Relaxed structures: CaMgS2

The outermost plane of Mg on both faces of a (001) film of CaMgS2 was replaced by Mn, Cu or Cd. The film has 12 atoms in its cell. They relaxed, at the in-plane lattice that an earlier step gave it.

A (001) film of CaMgS2, about 8 Å thick (on the ordered crystal's own axes), relaxed in PBEsol:
12
Lattice="8.1494 0.0001 0 -0.9981 3.9079 0 0 0 18.4682" pbc="T T F"
S 2.723 0.695 6.401
Ca 4.322 3.185 6.481
S 6.551 1.673 6.576
Mg 0.748 2.272 6.764
Ca 2.891 0.738 9.234
Mg 6.416 1.639 9.234
S 0.647 2.247 9.234
S 4.343 3.191 9.234
Mg 0.748 2.272 11.704
S 6.551 1.673 11.892
Ca 4.322 3.185 11.987
S 2.723 0.695 12.068

A (001) film of CaMgS2, about 8 Å thick (on the ordered crystal's own axes), with Mn for the outermost Mg, spin-polarized, relaxed in PBEsol:
12
Lattice="8.1494 0.0001 0 -0.9981 3.9079 0 0 0 18.6661" pbc="T T F"
S 2.67 0.682 6.53
Ca 4.326 3.186 6.591
S 6.608 1.688 6.694
Mn 0.757 2.275 6.909
Ca 2.871 0.733 9.333
Mg 6.414 1.638 9.333
S 0.639 2.245 9.333
S 4.342 3.19 9.333
Mn 0.757 2.275 11.757
S 6.608 1.688 11.972
S 2.67 0.682 12.136
Ca 4.326 3.186 12.075

A (001) film of CaMgS2, about 8 Å thick (on the ordered crystal's own axes), with Cu for the outermost Mg, relaxed in PBEsol:
12
Lattice="8.1494 0.0001 0 -0.9981 3.9079 0 0 0 18.6661" pbc="T T F"
S 2.572 0.657 6.611
Ca 4.381 3.2 6.642
S 6.722 1.717 6.788
Cu 0.85 2.299 7.033
Ca 2.788 0.712 9.333
Mg 6.343 1.62 9.333
S 0.54 2.219 9.333
S 4.266 3.171 9.333
Cu 0.85 2.299 11.633
S 6.722 1.717 11.878
Ca 4.381 3.2 12.024
S 2.572 0.657 12.055

A (001) film of CaMgS2, about 8 Å thick (on the ordered crystal's own axes), with Cd for the outermost Mg, relaxed in PBEsol:
12
Lattice="8.1494 0.0001 0 -0.9981 3.9079 0 0 0 18.6661" pbc="T T F"
S 2.812 0.718 6.437
S 6.531 1.668 6.65
Ca 4.319 3.185 6.569
Cd 0.769 2.278 6.74
Ca 2.828 0.722 9.333
Mg 6.384 1.631 9.333
S 0.6 2.235 9.333
S 4.311 3.183 9.333
Cd 0.769 2.278 11.926
S 6.531 1.668 12.016
Ca 4.319 3.185 12.097
S 2.812 0.718 12.229
